Relaxed structures: Ta3NbTi2C6

Hydrostatic pressure was applied to Ta3NbTi2C6. The atoms and the lattice relaxed at each pressure.

Ta3NbTi2C6 (C2), at 5 GPa, relaxed in PBE (Quantum ESPRESSO):
{"group": "C2", "cell": {"a": 5.4, "b": 9.351, "c": 5.401, "beta": 109.49}, "sites": [["C", "4c", 0.2449, 0.4979, 0.2497], ["C", "4c", 0.2471, 0.3354, 0.7511], ["C", "4c", 0.2488, 0.6667, 0.751], ["Nb", "2b", 0, 0.1682, 0.5], ["Ta", "2a", 0, 0.0001, 0], ["Ta", "2a", 0, 0.6651, 0], ["Ta", "2b", 0, 0.8336, 0.5], ["Ti", "2a", 0, 0.3349, 0], ["Ti", "2b", 0, 0.4981, 0.5]]}

Ta3NbTi2C6 (C2), at 10 GPa, relaxed in PBE (Quantum ESPRESSO):
{"group": "C2", "cell": {"a": 5.372, "b": 9.304, "c": 5.373, "beta": 109.48}, "sites": [["C", "4c", 0.2446, 0.4978, 0.2497], ["C", "4c", 0.2466, 0.3355, 0.751], ["C", "4c", 0.2488, 0.6667, 0.7509], ["Nb", "2b", 0, 0.1681, 0.5], ["Ta", "2a", 0, 0.0001, 0], ["Ta", "2a", 0, 0.6652, 0], ["Ta", "2b", 0, 0.8336, 0.5], ["Ti", "2a", 0, 0.3348, 0], ["Ti", "2b", 0, 0.4982, 0.5]]}

Ta3NbTi2C6 (C2), at 20 GPa, relaxed in PBE (Quantum ESPRESSO):
{"group": "C2", "cell": {"a": 5.321, "b": 9.218, "c": 5.323, "beta": 109.48}, "sites": [["C", "4c", 0.2439, 0.4976, 0.2498], ["C", "4c", 0.2457, 0.3356, 0.7509], ["C", "4c", 0.249, 0.6667, 0.7508], ["Nb", "2b", 0, 0.1679, 0.5], ["Ta", "2a", 0, 0.0001, 0], ["Ta", "2a", 0, 0.6654, 0], ["Ta", "2b", 0, 0.8336, 0.5], ["Ti", "2a", 0, 0.3346, 0], ["Ti", "2b", 0, 0.4984, 0.5]]}
